Relaxed structures: HfZrW2N4O4

In HfZrW2N4O4, every Zr atom was replaced by Ti or Sn. Each began in the structure of HfZrW2N4O4, and the atoms and the lattice relaxed within its symmetry.

HfTiW2N4O4 (Cm), held on the lattice of HfZrW2N4O4, relaxed in PBEsol (VASP):
{"group": "Cm", "cell": {"a": 13.121, "b": 3.896, "c": 6.758, "beta": 107.08}, "sites": [["Hf", "2a", 0.1961, 0.5, 0.8137], ["N", "2a", 0.047, 0.5, 0.862], ["N", "2a", 0.2526, 0.5, 0.153], ["N", "2a", 0.2548, 0, 0.8636], ["N", "2a", 0.4496, 0, 0.151], ["O", "2a", 0.1147, 0, 0.1941], ["O", "2a", 0.1443, 0.5, 0.4899], ["O", "2a", 0.3582, 0, 0.5065], ["O", "2a", 0.3751, 0.5, 0.7985], ["Ti", "2a", 0.3098, 0, 0.1771], ["W", "2a", 0.0994, 0.5, 0.2064], ["W", "2a", 0.3985, 0, 0.7842]]}
